Computed properties of Co2PdFe2 (C2/m)

Co2PdFe2 was built from Co2PdNi2 (C2/m; itself made from Ni by substitution) by replacing Ni by Fe.

The geometry is from PBEsol (VASP, 500 eV cutoff) under symmetry constraints. Single-point runs followed with r2SCAN (VASP). Values from the machine-learned potential PET-OMat-S follow a separate relaxation.

Computing times, on virtual CPUs of a shared Intel Xeon server
Method | k-points | One run
PBEsol (VASP) | 14×14×14 | not given
r2SCAN (VASP) | 14×14×14 | not given
PET-OMat-S | n/a | under 1 s on 1 CPU
PBEsol+DMFT (w2dynamics) | 14×14×14 | 14 min on 16 CPUs
One run is the wall time to compute the 5-atom cell from scratch, at fixed geometry with those k-points, plus any analysis of its bands, orbitals and charges, which differs between methods. DMFT's k-points and times are for primitive cells, which can have fewer atoms, and one run covers its bands and all the iterations of its loop.

The cell's proportions changed by 41% as it relaxed. The density of states is a broadened average over interpolated bands, and can be 20% or more from the value at the Fermi level itself. Bulk Co2PdFe2 was computed with parallel spins. At its relaxed geometry under PBEsol, one antiparallel start ends about 110 meV per magnetic atom higher, and no other order was tried.

The crystal is monoclinic (C2/m). Its primitive cell in JSON:
{"lattice_angstrom": [[0.0, -2.7831, 0.0], [-4.5612, 1.3915, 0.5568], [-0.5163, 1.3915, -4.5652]], "species": ["Co", "Co", "Fe", "Fe", "Pd"], "fractional": [[0.3859, 0.2073, 0.5645], [0.6141, 0.7927, 0.4355], [0.1824, 0.5725, 0.7923], [0.8176, 0.4275, 0.2077], [0.0, 0.0, 0.0]]}

Property | Method and value
Formation energy (eV/atom) | PBEsol gives 0.053, PET-OMat-S gives 0.019
Spin moment per atom (μB) | PBEsol gives 1.82, r2SCAN gives 1.95
Volume per atom (Å³) | PBEsol gives 11.75, PET-OMat-S gives 12.31
Bulk modulus (GPa) | PET-OMat-S gives 175
Density of states at E_F (states/eV per atom) | PBEsol gives 0.88, r2SCAN gives 0.59

It has no band gap in PBEsol, and the states at the Fermi level are mainly Co d and Fe d. Dynamical mean-field theory (PBEsol+DMFT in w2dynamics; U = 7.3 eV and J = 0.88 eV on Co d; U = 6.6 eV and J = 0.82 eV on Fe d; U = 5.1 eV and J = 0.7 eV on Pd d) describes the paramagnet at 600 K. Such results depend on U and J. The paramagnet is a bad metal, in which d electrons of Fe scatter too strongly to form quasiparticles, so it has no mass enhancement. It has unscreened d moments of up to 2.3 μB.

At 0 K, PET-OMat-S finds no imaginary vibration in a supercell of 80 atoms. In PBEsol it is unstable against its elements.